Computed properties of MoSnO2 (P3m1)

The starting structure is a calculated one from the Alexandria database (agm003124712).

Method
The geometry is from r2SCAN+rVV10 (VASP, 520 eV cutoff) under symmetry constraints. Single-point runs followed with the hybrid HSE06 (VASP) and RPA@r2SCAN (VASP). Values from rev-vdW-DF2 (VASP) follow a separate relaxation.

Computing times, on virtual CPUs of a shared Intel Xeon server
Method | k-points | One run
r2SCAN+rVV10 (VASP) | 14×14×5 | not given
rev-vdW-DF2 (VASP) | 14×14×5 | not given
MS-B86bl (VASP) | 14×14×5 | not given
r2SCAN+rVV10 (VASP, second run) | 14×14×5 | not given
HSE06 (VASP) | 12×12×4 | not given
HSE03 (VASP) | 12×12×4 | not given
RPA@r2SCAN (VASP) | n/a | not given
PBEsol+DMFT (w2dynamics) | 22×22×8 | 10 min on 8 CPUs
One run is the wall time to compute the 4-atom cell from scratch, at fixed geometry with those k-points, plus any analysis of its bands, orbitals and charges, which differs between methods. HSE06 (VASP) takes its exact exchange from every second k-point along each axis. HSE03 (VASP) takes its exact exchange from every second k-point along each axis. The RPA's time for a cell covers about twenty starts of its program, on the primitive cell and several k-meshes, which count as one run. DMFT's k-points and times are for primitive cells, which can have fewer atoms, and one run covers its bands and all the iterations of its loop.

A machine-learned potential finds that this structure, once disturbed, distorts and gains at least 54 meV per atom. The RPA's numerical error is about 5 meV per atom in a crystal with a clear gap and 15 in one without, or at times three times that, so it doesn't resolve smaller differences. Optical values are for the mean permittivity over polarisations, from direct transitions, broadened by 0.1 eV or more, and lack excitons, local fields and phonons. They have a k-mesh of their own (26×26×10), which can leave them a few per cent off. Free electrons have Gaussian fillings of 0.2 eV here, and an assumed damping of 0.1 eV. In tests on known metals, the reflectance of orange or red light was typically 5 points off, but up to 30 in coloured ones such as copper and gold. A good reflector's index mostly follows from the damping, and can be several times off. In tests on known crystals, the index and extinction at 193 nm were typically 0.1 off, and at times 0.6. The Fermi velocity is from interpolated bands, which at times puts it 10 to 20% too low. HSE06 tends to make a metal's bands too wide and its moments too large, so a GGA is often nearer to measurement. The density of states is a broadened average over interpolated bands, and can be 20% or more from the value at the Fermi level itself.

Structure
The crystal is trigonal, P3m1 (No. 156), with a = 2.924 Å, c = 7.194 Å. Its sites are O 1a (0, 0, 0.301), 1c (2/3, 1/3, 0.660); Mo 1b (1/3, 2/3, 0.483); Sn 1a (0, 0, 0.989).

Properties
Property | r2SCAN+rVV10 | HSE06 | rev-vdW-DF2 | RPA@r2SCAN
Formation energy (eV/atom) | −1.283 | n/a | −1.314 | −1.186
Volume per atom (Å³) | 13.31 | n/a | 13.55 | n/a
Reflectance at 589 nm (%) | 83.7 | n/a | 80.7 | n/a
Refractive index at 589 nm | 0.85 | n/a | 0.94 | n/a
Extinction coefficient at 193 nm | 1.17 | n/a | 1.53 | n/a
Density of states at E_F (states/eV per atom) | 0.43 | 0.29 | 0.45 | n/a
Mean Fermi velocity (10⁵ m/s) | 6.0 | 7.3 | 5.6 | n/a

It has no band gap in r2SCAN+rVV10, and the states at the Fermi level are mainly Mo d. It has none in HSE06 or HSE03 either. Dynamical mean-field theory (PBEsol+DMFT in w2dynamics; U = 3.7 eV and J = 0.53 eV on Mo d; a static U of 8 eV on O p) describes the paramagnet at 600 K. Such results depend on U and J, and some true Mott insulators stay metals. The paramagnet is a Fermi liquid. It has a mass enhancement of 1.2 and no large unscreened d moment.